Relaxed structures: AuSn4

Superlattices of AuSn4 and PdSn4 were built with (001) interfaces. Each has n planes of Au and then n of Pd, and n was varied. Each stands free: its atoms and lattice relaxed, so the two kinds of layer share one in-plane lattice. The two pure crystals are given unstrained, in the same structure.

AuSn4 (Ccce), relaxed in r2SCAN (VASP):
{"group": "Ccce", "origin": 2, "cell": {"a": 6.492, "b": 12.037, "c": 6.536}, "sites": [["Au", "4b", 0, 0.25, 0.75], ["Sn", "16i", 0.1667, 0.1186, 0.0836]]}

AuSn4 (Ccce), relaxed in SCAN (VASP):
{"group": "Ccce", "origin": 2, "cell": {"a": 6.467, "b": 11.95, "c": 6.488}, "sites": [["Au", "4b", 0, 0.25, 0.75], ["Sn", "16i", 0.1678, 0.1205, 0.0833]]}

PdAuSn8 (C222), 1 + 1 superlattice, relaxed in r2SCAN (VASP):
{"group": "C222", "cell": {"a": 6.499, "b": 11.688, "c": 6.533}, "sites": [["Au", "2c", 0, 0.5, 0.5], ["Pd", "2a", 0, 0, 0], ["Sn", "8l", 0.1604, 0.1292, 0.6731], ["Sn", "8l", 0.1721, 0.3732, 0.1614]]}

PdAuSn8 (C222), 1 + 1 superlattice, relaxed in PBEsol (VASP):
{"group": "C222", "cell": {"a": 6.462, "b": 11.512, "c": 6.499}, "sites": [["Au", "2c", 0, 0.5, 0.5], ["Pd", "2a", 0, 0, 0], ["Sn", "8l", 0.1577, 0.129, 0.6738], ["Sn", "8l", 0.1692, 0.3734, 0.1625]]}

PdAuSn8 (C222), 1 + 1 superlattice, relaxed in SCAN (VASP):
{"group": "C222", "cell": {"a": 6.463, "b": 11.628, "c": 6.505}, "sites": [["Au", "2c", 0, 0.5, 0.5], ["Pd", "2a", 0, 0, 0], ["Sn", "8l", 0.1618, 0.1274, 0.6729], ["Sn", "8l", 0.1718, 0.3748, 0.1628]]}

PdAuSn8 (P2/c), 2 + 2 superlattice, relaxed in PBEsol (VASP):
{"group": "P2/c", "cell": {"a": 6.618, "b": 12.948, "c": 6.476, "beta": 119.26}, "sites": [["Au", "2e", 0, 0.3731, 0.75], ["Pd", "2e", 0, 0.1232, 0.25], ["Sn", "4g", 0.2523, 0.0401, 0.7068], ["Sn", "4g", 0.254, 0.2036, 0.0463], ["Sn", "4g", 0.2578, 0.2854, 0.538], ["Sn", "4g", 0.2596, 0.4575, 0.2225]]}

PdSn4 (Ccce), relaxed in SCAN (VASP):
{"group": "Ccce", "origin": 2, "cell": {"a": 6.436, "b": 11.569, "c": 6.421}, "sites": [["Pd", "4b", 0, 0.25, 0.75], ["Sn", "16i", 0.1722, 0.1248, 0.079]]}
